NbSn2Se5S (Cm)

This crystal was built from VSn2S6 (C2/m; itself made from SnS2 by substitution) by replacing V by Nb, then replacing 83.3% of the S by Se in an ordered pattern.

How was it computed?
Structure relaxed by r2SCAN+D3(BJ) in our DFT code. Relaxed separately: the hybrid HSE06+D3(BJ) (our DFT code).

Computing times, on virtual CPUs of a shared AMD EPYC server
Method | k-points | One run
r2SCAN+D3(BJ) (our DFT code) | 9×9×4 | 4 min on 1 CPU
r2SCAN+D3(BJ) (VASP) | 9×9×4 | not given
r2SCAN-L (VASP) | 9×9×4 | not given
r2SCAN+D3(BJ)-ATM (our DFT code) | 9×9×4 | 2.4 min on 1 CPU
HISS (our DFT code) | 9×9×4 | 2 min on 12 CPUs
HSE06+D3(BJ) (our DFT code) | 9×9×4 | 1.9 min on 12 CPUs
One run is the wall time to compute the 9-atom cell from scratch, at fixed geometry with those k-points, plus any analysis of its bands, orbitals and charges, which differs between methods.

The formation energy's elemental references include the S8 molecule. HSE06+D3(BJ) (our DFT code): In tests on layered crystals, this functional made a layer's own lattice about 1% too small, and put the layers about 3% too close. HSE06+D3(BJ) tends to make a metal's bands too wide and its moments too large, so a GGA is often nearer to measurement. The density of states is a broadened average over interpolated bands, and can be 20% or more from the value at the Fermi level itself.

Where are the atoms?
The crystal is monoclinic (Cm). Its primitive cell in JSON:
{"lattice_angstrom": [[0.0, -3.692, 0.0], [-7.0143, 1.846, -0.2075], [2.4018, 0.0, -8.7022]], "species": ["Se", "Se", "Se", "Se", "Se", "S", "Nb", "Sn", "Sn"], "fractional": [[0.3763, 0.7526, 0.4814], [0.0198, 0.0397, 0.7831], [0.304, 0.6079, 0.8605], [0.6844, 0.3688, 0.1461], [0.9749, 0.9497, 0.2005], [0.6351, 0.2703, 0.5291], [0.0163, 0.0326, 0.486], [0.3256, 0.6511, 0.1738], [0.6636, 0.3272, 0.8395]]}

What does the calculation predict?
Formation energy (eV/atom): r2SCAN+D3(BJ) gives −0.602, HSE06+D3(BJ) gives −0.571
Volume per atom (Å³): r2SCAN+D3(BJ) gives 25.24, HSE06+D3(BJ) gives 23.54
Density of states within 0.4 eV of E_F (states/eV per atom): r2SCAN+D3(BJ) gives 0.26, HSE06+D3(BJ) gives 0.18

It has no band gap in r2SCAN+D3(BJ). It has none in HISS or HSE06+D3(BJ) either.

What is known of its stability?
Its r2SCAN+D3(BJ) energy of mixing from NbSn2S6 and NbSn2Se6 in the C2/m structure is −4 meV/atom.